Computed properties of MgHgZn2Te4 (P-4m2)

This crystal was built from MgCdZn2Te4 (P-4m2; itself made from CdTe by substitution) by replacing Cd by Hg.

Method
Structure relaxed by r2SCAN in our DFT code. Also run on that structure: the hybrid HSE06 (VASP). Relaxed separately: PBE (our DFT code) and the machine-learned potential MACE-MPA-0.

Computing times, on virtual CPUs of a shared Intel Xeon (Granite Rapids) server
Method | k-points | One run
r2SCAN (our DFT code) | 6×6×2 | 2 min on 1 CPU
r2SCAN (VASP) | 6×6×2 | not given
PBE (our DFT code) | 6×6×2 | 70 s on 1 CPU
SCAN (VASP) | 6×6×2 | not given
HSE06 (VASP) | 3×3×1 | not given
MACE-MPA-0 | n/a | under 1 s on 1 CPU
One run is the wall time to compute the 8-atom cell from scratch, at fixed geometry with those k-points, plus any analysis of its bands, orbitals and charges, which differs between methods.

Spin-orbit coupling is left out of the properties listed below, though the crystal holds Hg and Te.

Structure
The crystal is tetragonal (P-4m2). Its primitive cell in POSCAR format:
MgHgZn2Te4
1.0
4.4527 0 0
0 4.4527 0
0 0 12.7114
Mg Zn Hg Te
1 2 1 4
Direct
0.5 0.5 0.5
0 0 0.7482
0 0 0.2517
0.5 0.5 0
0 0.5 0.1367
0.5 0 0.3685
0 0.5 0.6315
0.5 0 0.8633

Mg has 4 Te at 2.78 Å; Zn has 4 Te at 2.66 to 2.68 Å; Hg has 4 Te at 2.82 Å.

Stability
At 0 K, PBE finds no imaginary vibration at the zone centre.

Properties
Band gap (eV): r2SCAN gives 1.21, HSE06 gives 1.57, PBE gives 0.65
Formation energy (eV/atom): r2SCAN gives −0.580, PBE gives −0.478, MACE-MPA-0 gives −0.504
Volume per atom (Å³): r2SCAN gives 31.50, PBE gives 32.46, MACE-MPA-0 gives 32.75
Bulk modulus (GPa): PBE gives 38, MACE-MPA-0 gives 38
Harmonic-mean electron mass (m_e): r2SCAN gives 0.106, PBE gives 0.066
Harmonic-mean hole mass (m_e): r2SCAN gives 0.24, PBE gives 0.17
Shear modulus (GPa): PBE gives 17, MACE-MPA-0 gives 16

In r2SCAN the gap is direct; the valence edge is mainly Te p; the conduction edge is mainly Zn s, Te s and Hg s.